Relaxed structures: VN

In VN, every N atom was replaced by H or C. Each began in the structure of VN, and the atoms and the lattice relaxed within its symmetry.

VC (Fm-3m), held on the lattice of VN, relaxed in PBE (VASP):
{"group": "Fm-3m", "cell": {"a": 4.12}, "sites": [["C", "4b", 0, 0, 0.5], ["V", "4a", 0, 0, 0]]}
